Computed properties of PdNi3Au3In3 (P3m1)

The starting structure is that of Ni2In3 (P-3m1), with 1/2 of the In replaced by Au and 1/4 of the Ni replaced by Pd in one ordered arrangement.

The geometry is from r2SCAN (VASP, 450 eV cutoff) under symmetry constraints. Single-point runs followed with the hybrid HSE06 (VASP). Values from PBEsol (VASP) and the machine-learned potential PET-OMat-S follow a separate relaxation.

Computing times, on virtual CPUs of a shared Intel Xeon server
Method | k-points | One run
r2SCAN (VASP) | 9×9×3 | not given
r2SCAN (GPAW) | 9×9×3 | 3.4 min on 8 CPUs
PBEsol (VASP) | 9×9×3 | not given
r2SCAN+rVV10 (VASP) | 9×9×3 | not given
HSE06 (VASP) | 10×10×4 | not given
PET-OMat-S | n/a | under 1 s on 1 CPU
One run is the wall time to compute the 10-atom cell from scratch, at fixed geometry with those k-points, plus any analysis of its bands, orbitals and charges, which differs between methods. HSE06 (VASP) takes its exact exchange from every second k-point along each axis.

The properties listed below are for a state with no moment on Ni. HSE06 tends to make a metal's bands too wide and its moments too large, so a GGA is often nearer to measurement. The density of states is a broadened average over interpolated bands, and can be 20% or more from the value at the Fermi level itself. The k-mesh alone can make changes of about 3% in the density of states, so its trend here is hardly resolved.

Formation energy (eV/atom): r2SCAN gives −0.153, PBEsol gives −0.141, PET-OMat-S gives −0.139
Volume per atom (Å³): r2SCAN gives 17.27, PBEsol gives 16.90, PET-OMat-S gives 17.80
Bulk modulus (GPa): PET-OMat-S gives 111
Density of states at E_F (states/eV per atom): r2SCAN gives 0.49, HSE06 gives 0.34, PBEsol gives 0.51

It has no band gap in r2SCAN. It has none in HSE06 either.

At 0 K, PET-OMat-S finds no imaginary vibration in a supercell of 40 atoms.

The crystal is trigonal (P3m1). Its primitive cell in extended XYZ format, in Å:
10
Lattice="2.1622 3.745 0 -4.3243 0 0 0 0 10.6635" pbc="T T T"
Ni 0 0 4.632
Ni 0 2.497 0.798
Ni 0 2.497 6.029
Pd 0 0 9.943
In 0 0 2.054
In -2.162 1.248 10.661
In 0 0 7.185
Au 0 2.497 3.455
Au 0 2.497 8.644
Au -2.162 1.248 5.249